Relaxed structures: RuNi5

In RuNi5, a fraction x of the Ni atoms was replaced by Pt. Every composition used one cell of 6 atoms with 5 of these sites, and the atoms and the lattice relaxed.

RuNi5 (Amm2), spin-polarized, relaxed in r2SCAN:
{"group": "Amm2", "cell": {"a": 4.094, "b": 2.514, "c": 13.042}, "sites": [["Ni", "2a", 0, 0, 0.3372], ["Ni", "2a", 0, 0, 0.6735], ["Ni", "2a", 0, 0, 0.9989], ["Ni", "2b", 0.5, 0, 0.4438], ["Ni", "2b", 0.5, 0, 0.7826], ["Ru", "2b", 0.5, 0, 0.1131]]}

RuNi3Pt2 (Amm2), spin-polarized, relaxed in PBEsol:
{"group": "Amm2", "cell": {"a": 4.275, "b": 2.646, "c": 13.425}, "sites": [["Ni", "2a", 0, 0, 0.3387], ["Ni", "2a", 0, 0, 0.9997], ["Ni", "2b", 0.5, 0, 0.7791], ["Pt", "2a", 0, 0, 0.6733], ["Pt", "2b", 0.5, 0, 0.4434], ["Ru", "2b", 0.5, 0, 0.1149]]}

RuNi2Pt3 (Amm2), spin-polarized, relaxed in PBEsol:
{"group": "Amm2", "cell": {"a": 4.349, "b": 2.693, "c": 13.621}, "sites": [["Ni", "2a", 0, 0, 0.3347], ["Ni", "2b", 0.5, 0, 0.4517], ["Pt", "2a", 0, 0, 0.671], ["Pt", "2a", 0, 0, 0.9921], ["Pt", "2b", 0.5, 0, 0.7889], ["Ru", "2b", 0.5, 0, 0.1106]]}

RuPt5 (Amm2), relaxed in PBEsol:
{"group": "Amm2", "cell": {"a": 4.587, "b": 2.727, "c": 14.225}, "sites": [["Pt", "2a", 0, 0, 0.0046], ["Pt", "2a", 0, 0, 0.3375], ["Pt", "2a", 0, 0, 0.6686], ["Pt", "2b", 0.5, 0, 0.4493], ["Pt", "2b", 0.5, 0, 0.7757], ["Ru", "2b", 0.5, 0, 0.1135]]}
